Crystal record: VMnN (I41md)

The starting structure is that of Mo2N (I4_1/amd), with Mo replaced by equal parts of V and Mn in one ordered arrangement.

We optimised the atoms and lattice with plane-wave PBE in Quantum ESPRESSO, keeping the symmetry. For comparison we relaxed it with the machine-learned potential PET-OMat-S.

Computing times, on virtual CPUs of a shared server
Method | k-points | One run
PBE (Quantum ESPRESSO) | 12×12×12 | 3.7 min on 8 CPUs
PET-OMat-S | n/a | under 1 s on 1 CPU
One run is the wall time to compute the 6-atom cell from scratch, at fixed geometry with those k-points, plus any analysis of its bands, orbitals and charges, which differs between methods.

The formation energy's elemental references include antiferromagnetic fcc Mn. The spins were started parallel, and another order may lie lower.

Property | Method and value
Formation energy (eV/atom) | PET-OMat-S gives −0.574
Volume per atom (Å³) | PET-OMat-S gives 10.58
Bulk modulus (GPa) | PET-OMat-S gives 108

At 0 K, PET-OMat-S finds no imaginary vibration in a supercell of 48 atoms.

The crystal is tetragonal (I41md). Its primitive cell in fractional coordinates:
a, b, c = 4.792, 4.792, 4.792 Å; α, β, γ = 130.98°, 130.98°, 71.85°
N 0.0015 0.5015 0.5
N 0.2515 0.2515 0
V 0.2485 0.7485 0.5
V 0.4985 0.4985 0
Mn 0.75 0.25 0.5
Mn 0 0 0